Relaxed structures: TiSnS4

Films of TiSnS4 with (001) faces were cut to different thicknesses. Each has the bulk's composition, and bare surfaces. The in-plane lattice was held at the bulk's, and all atoms relaxed.

TiSnS4 (P21/c), relaxed in PBEsol (our DFT code):
{"group": "P2_1/c", "cell": {"a": 6.089, "b": 6.118, "c": 6.097, "beta": 90.04}, "sites": [["S", "4e", 0.1252, 0.1527, 0.6512], ["S", "4e", 0.3432, 0.628, 0.6246], ["Sn", "2d", 0.5, 0, 0.5], ["Ti", "2a", 0, 0, 0]]}

TiSnS4 (P21/c), relaxed in r2SCAN+SOC (our DFT code):
{"group": "P2_1/c", "cell": {"a": 6.143, "b": 6.17, "c": 6.141, "beta": 90.37}, "sites": [["S", "4e", 0.1346, 0.1562, 0.6537], ["S", "4e", 0.3407, 0.6362, 0.6331], ["Sn", "2d", 0.5, 0, 0.5], ["Ti", "2a", 0, 0, 0]]}

TiSnS4 (P21/c), relaxed in LDA (CP2K):
{"group": "P2_1/c", "cell": {"a": 6.041, "b": 6.059, "c": 6.055, "beta": 90.23}, "sites": [["S", "4e", 0.1196, 0.6495, 0.8511], ["S", "4e", 0.3456, 0.1226, 0.8798], ["Sn", "2d", 0.5, 0, 0.5], ["Ti", "2a", 0, 0, 0]]}

The (001) surface of TiSnS4 (P21/c), 6.1 Å film, relaxed in r2SCAN (our DFT code):
12
Lattice="6.1702 0 0 0 6.1436 0 0 0 17.8939" pbc="T T F"
S 1.796 5.864 6.313
S 3.135 4.302 6.407
Sn 0.305 3.259 7.191
S 5.076 1.087 7.84
Ti 3.2 5.839 8.169
S 1.914 1.792 8.803
S 4.999 4.345 9.09
Ti 0.115 0.298 9.725
S 1.991 5.05 10.054
Sn 3.39 2.878 10.703
S 0.05 1.835 11.487
S 4.881 0.273 11.581

The (001) surface of TiSnS4 (P21/c), 6.1 Å film, relaxed in PBEsol (our DFT code):
12
Lattice="6.1184 0 0 0 6.0889 0 0 0 17.8939" pbc="T T F"
S 3.087 4.303 6.48
S 1.655 5.801 6.493
Sn 0.385 3.247 7.171
S 5.046 1.083 7.77
Ti 3.193 5.806 8.259
S 1.93 1.788 8.837
S 4.989 4.295 9.057
Ti 0.134 0.277 9.635
S 1.987 5 10.124
Sn 3.444 2.836 10.723
S 4.714 0.281 11.401
S 0.028 1.78 11.414

The (001) surface of TiSnS4 (P21/c), 6.1 Å film, relaxed in r2SCAN+SOC (our DFT code):
12
Lattice="6.17 0 0 0 6.1432 0 0 0 17.8939" pbc="T T F"
S 1.8 5.866 6.31
S 3.136 4.303 6.406
Sn 0.297 3.258 7.193
S 5.078 1.084 7.839
Ti 3.2 5.84 8.167
S 1.913 1.793 8.802
S 4.998 4.344 9.092
Ti 0.115 0.297 9.727
S 1.993 5.053 10.055
Sn 3.382 2.879 10.701
S 0.051 1.834 11.488
S 4.885 0.271 11.584

The (001) surface of TiSnS4 (P21/c), 6.1 Å film, relaxed in LDA (CP2K):
12
Lattice="6.0595 0 0 0 6.0407 0 0 0 17.8939" pbc="T T F"
S 1.65 5.73 6.538
S 3.071 4.236 6.552
Sn 0.295 3.232 7.171
S 5.026 1.023 7.72
Ti 3.183 5.76 8.284
S 1.924 1.79 8.797
S 4.954 4.245 9.097
Ti 0.153 0.274 9.61
S 1.997 5.012 10.173
Sn 3.325 2.802 10.723
S 0.041 1.799 11.342
S 4.68 0.304 11.356

The (001) surface of TiSnS4 (P21/c), 9.1 Å film, relaxed in r2SCAN (our DFT code):
18
Lattice="6.1702 0 0 0 6.1436 0 0 0 20.9428" pbc="T T F"
S 4.572 5.691 5.852
S 2.554 5.341 6.076
Sn 0.709 3.42 7.467
Ti 3.781 6.045 7.973
S 2.838 2.06 8.165
S 5.833 1.07 8.433
S 4.966 4.361 9.373
S 1.898 5.036 9.364
Sn 3.085 3.068 10.471
Ti 0 6.139 10.471
S 4.272 1.099 11.579
S 1.204 1.774 11.57
S 0.337 5.066 12.51
S 3.332 4.076 12.778
Ti 2.389 0.09 12.97
Sn 5.461 2.715 13.475
S 3.616 0.794 14.867
S 1.598 0.444 15.09

The (001) surface of TiSnS4 (P21/c), 9.1 Å film, relaxed in PBEsol (our DFT code):
18
Lattice="6.1184 0 0 0 6.0889 0 0 0 20.9428" pbc="T T F"
S 4.68 5.532 5.955
S 2.642 5.241 6.117
Sn 0.717 3.488 7.482
Ti 3.8 6.013 8.029
S 2.812 2.031 8.164
S 5.815 1.108 8.46
S 4.955 4.31 9.37
S 1.92 5.052 9.382
Sn 3.059 3.04 10.471
Ti 0 6.085 10.471
S 4.198 1.029 11.561
S 1.163 1.77 11.573
S 0.304 4.973 12.483
S 3.307 4.049 12.779
Ti 2.318 0.068 12.914
Sn 5.402 2.592 13.461
S 3.476 0.839 14.825
S 1.438 0.549 14.988

The (001) surface of TiSnS4 (P21/c), 9.1 Å film, relaxed in r2SCAN+SOC (our DFT code):
18
Lattice="6.17 0 0 0 6.1432 0 0 0 20.9428" pbc="T T F"
S 4.571 5.693 5.851
S 2.554 5.341 6.075
Sn 0.71 3.417 7.468
Ti 3.78 6.044 7.972
S 2.839 2.06 8.165
S 5.833 1.069 8.433
S 4.965 4.361 9.373
S 1.897 5.034 9.363
Sn 3.085 3.067 10.471
Ti 0 6.139 10.471
S 4.273 1.1 11.58
S 1.205 1.774 11.57
S 0.337 5.066 12.51
S 3.331 4.075 12.778
Ti 2.39 0.091 12.97
Sn 5.46 2.718 13.475
S 3.616 0.794 14.867
S 1.599 0.442 15.091

The (001) surface of TiSnS4 (P21/c), 9.1 Å film, relaxed in LDA (CP2K):
18
Lattice="6.0595 0 0 0 6.0407 0 0 0 20.9428" pbc="T T F"
S 4.456 5.204 6.035
S 2.423 5.442 6.173
Sn 0.795 3.519 7.482
Ti 3.8 5.962 8.086
S 2.829 2.054 8.151
S 5.794 1.03 8.411
S 4.938 4.255 9.42
S 1.934 5.041 9.44
Sn 3.03 3.016 10.471
Ti 0 6.037 10.471
S 4.125 0.991 11.503
S 1.122 1.777 11.523
S 0.266 5.002 12.532
S 3.231 3.978 12.792
Ti 2.259 0.07 12.857
Sn 5.264 2.514 13.461
S 3.637 0.59 14.77
S 1.603 0.829 14.908

The (001) surface of TiSnS4 (P21/c), 12.2 Å film, relaxed in r2SCAN (our DFT code):
24
Lattice="6.1702 0 0 0 6.1436 0 0 0 23.9917" pbc="T T F"
S 4.084 5.51 5.902
S 2.037 5.466 6.126
Sn 0.451 3.517 7.502
Ti 3.404 6.022 8.035
S 2.552 2.091 8.147
S 5.544 0.947 8.324
S 4.667 4.344 9.394
S 1.581 5.041 9.434
Ti 5.76 0.117 10.427
Sn 2.802 3.016 10.499
S 0.47 2.228 11.208
S 3.669 0.769 11.365
S 0.584 5.364 12.626
S 3.555 3.905 12.784
Sn 5.887 3.117 13.493
Ti 2.675 6.016 13.565
S 4.666 1.092 14.558
S 1.582 1.789 14.598
S 2.459 5.186 15.668
S 5.637 4.042 15.845
Ti 0.319 0.111 15.957
Sn 3.536 2.616 16.49
S 5.122 0.667 17.865
S 0.999 0.623 18.09

The (001) surface of TiSnS4 (P21/c), 12.2 Å film, relaxed in PBEsol (our DFT code):
24
Lattice="6.1184 0 0 0 6.0889 0 0 0 23.9917" pbc="T T F"
S 4.019 5.258 6.039
S 1.977 5.444 6.242
Sn 0.413 3.506 7.6
S 2.575 2.094 8.148
Ti 3.395 5.979 8.132
S 5.567 0.869 8.289
S 4.649 4.304 9.471
S 1.589 5.024 9.505
Ti 5.73 0.121 10.456
Sn 2.772 2.974 10.528
S 0.407 2.24 11.147
S 3.617 0.711 11.361
S 0.558 5.367 12.631
S 3.466 3.838 12.845
Sn 5.831 3.105 13.463
Ti 2.671 5.957 13.535
S 4.648 1.054 14.487
S 1.59 1.775 14.521
S 2.508 5.21 15.703
S 5.634 3.984 15.844
Ti 0.336 0.1 15.86
Sn 3.472 2.573 16.392
S 5.037 0.634 17.75
S 0.96 0.821 17.953

The (001) surface of TiSnS4 (P21/c), 12.2 Å film, relaxed in r2SCAN+SOC (our DFT code):
24
Lattice="6.17 0 0 0 6.1432 0 0 0 23.9917" pbc="T T F"
S 4.079 5.501 5.904
S 2.034 5.468 6.127
Sn 0.454 3.518 7.503
Ti 3.405 6.021 8.035
S 2.552 2.091 8.147
S 5.545 0.945 8.322
S 4.667 4.343 9.395
S 1.581 5.041 9.435
Ti 5.76 0.117 10.427
Sn 2.803 3.016 10.5
S 0.47 2.229 11.207
S 3.669 0.769 11.365
S 0.584 5.363 12.626
S 3.555 3.904 12.785
Sn 5.888 3.117 13.492
Ti 2.675 6.016 13.565
S 4.666 1.092 14.557
S 1.582 1.79 14.597
S 2.46 5.188 15.669
S 5.637 4.041 15.844
Ti 0.32 0.112 15.957
Sn 3.539 2.614 16.489
S 5.119 0.664 17.865
S 0.994 0.632 18.088

The (001) surface of TiSnS4 (P21/c), 12.2 Å film, relaxed in LDA (CP2K):
24
Lattice="6.0595 0 0 0 6.0407 0 0 0 23.9917" pbc="T T F"
S 3.92 5.134 6.136
S 1.91 5.461 6.336
Sn 0.403 3.465 7.644
S 2.579 2.09 8.174
Ti 3.373 5.932 8.203
S 5.542 0.832 8.302
S 4.628 4.257 9.524
S 1.587 4.982 9.55
Ti 5.692 0.122 10.48
Sn 2.753 2.939 10.548
S 0.393 2.226 11.14
S 3.576 0.684 11.345
S 0.546 5.346 12.647
S 3.423 3.805 12.851
Sn 5.783 3.091 13.443
Ti 2.663 5.908 13.512
S 4.616 1.049 14.442
S 1.598 1.774 14.468
S 2.512 5.198 15.69
Ti 0.344 0.098 15.789
S 5.609 3.941 15.818
Sn 3.433 2.565 16.348
S 4.94 0.569 17.656
S 0.89 0.897 17.856
